Relaxed structures: In2Si2O7

A uniaxial stress strained In2Si2O7 along [001]. Positive strain is tensile. The atoms and the rest of the lattice relaxed, so that the only stress is the imposed one.

In2Si2O7 (C2/m), -1% uniaxial strain along [001], relaxed in PBEsol (VASP):
{"group": "C2/m", "cell": {"a": 6.651, "b": 8.696, "c": 4.684, "beta": 102.57}, "sites": [["In", "4g", 0, 0.3076, 0], ["O", "2c", 0, 0, 0.5], ["O", "4i", 0.1077, 0.5, 0.2818], ["O", "8j", 0.2352, 0.1566, 0.2177], ["Si", "4i", 0.2213, 0, 0.4091]]}

In2Si2O7 (C2/m), +1% uniaxial strain along [001], relaxed in PBEsol (VASP):
{"group": "C2/m", "cell": {"a": 6.617, "b": 8.622, "c": 4.779, "beta": 102.68}, "sites": [["In", "4g", 0, 0.3077, 0], ["O", "2c", 0, 0, 0.5], ["O", "4i", 0.1073, 0.5, 0.2833], ["O", "8j", 0.2362, 0.1571, 0.2193], ["Si", "4i", 0.2225, 0, 0.4104]]}

In2Si2O7 (C2/m), +2% uniaxial strain along [001], relaxed in PBEsol (VASP):
{"group": "C2/m", "cell": {"a": 6.601, "b": 8.587, "c": 4.826, "beta": 102.75}, "sites": [["In", "4g", 0, 0.3078, 0], ["O", "2c", 0, 0, 0.5], ["O", "4i", 0.1071, 0.5, 0.2841], ["O", "8j", 0.2365, 0.1574, 0.22], ["Si", "4i", 0.223, 0, 0.4109]]}

In2Si2O7 (C2/m), +2% uniaxial strain along [001], other dimensions held, relaxed in PBEsol (VASP):
{"group": "C2/m", "cell": {"a": 6.64, "b": 8.659, "c": 4.826, "beta": 102.87}, "sites": [["In", "4g", 0, 0.3086, 0], ["O", "2c", 0, 0, 0.5], ["O", "4i", 0.1079, 0.5, 0.2849], ["O", "8j", 0.2352, 0.1564, 0.2183], ["Si", "4i", 0.2216, 0, 0.4097]]}
